Computed properties of SrCa2F6 (P-3m1)

The starting structure is that of CaF2 (Fm-3m), with 1/3 of the Ca replaced by Sr in one ordered arrangement.

How was it computed?
Our DFT code relaxed the cell in PBEsol, with our DFT code's soft PAW datasets, plane waves to 420 eV, Gaussian smearing of 0.02 eV. That geometry also served for G0W0@PBE (VASP). A copy was also relaxed with the machine-learned potential SevenNet-l3i5.

Computing times, on virtual CPUs of a shared Intel Xeon (Granite Rapids) server
Method | k-points | One run
PBEsol (our DFT code) | 8×8×3 | 7.7 s on 1 CPU
r2SCAN (our DFT code) | 8×8×3 | 12 s on 1 CPU
HSE06@PBE (GPAW) | 4×4×2 | not given
G0W0@PBE (VASP) | 4×4×1 | not given
SevenNet-l3i5 | n/a | under 1 s on 1 CPU
One run is the wall time to compute the 9-atom cell from scratch, at fixed geometry with those k-points, plus any analysis of its bands, orbitals and charges, which differs between methods.

The G0W0@PBE gap is rough, as its k-mesh is coarse.

What does the calculation predict?
Property | Method and value
Band gap (eV) | PBEsol gives 7.00, G0W0@PBE gives 10.34
Formation energy (eV/atom) | PBEsol gives −3.945, SevenNet-l3i5 gives −3.966
Volume per atom (Å³) | PBEsol gives 14.15, SevenNet-l3i5 gives 14.90
Mean static permittivity | PBEsol gives 8.2
Bulk modulus (GPa) | PBEsol gives 81, SevenNet-l3i5 gives 76
Harmonic-mean electron mass (m_e) | PBEsol gives 0.535

In PBEsol the gap is indirect; the valence edge is mainly F p; the conduction edge is mainly F s, Ca s and Sr s.

What is known of its stability?
At 0 K, PBEsol finds no imaginary vibration at the zone centre.

Where are the atoms?
The crystal is trigonal (P-3m1). Its primitive cell in POSCAR format:
SrCa2F6
1.0
3.9208 0 0
-1.9604 3.3955 0
0 0 9.5657
F Ca Sr
6 2 1
Direct
0.3333 0.6667 0.5946
0 0 0.7623
0 0 0.2377
0.6667 0.3333 0.4054
0.6667 0.3333 0.9183
0.3333 0.6667 0.0817
0.3333 0.6667 0.8402
0.6667 0.3333 0.1598
0 0 0.5

Sr has 8 F at 2.44 to 2.51 Å; Ca has 8 F at 2.31 to 2.38 Å.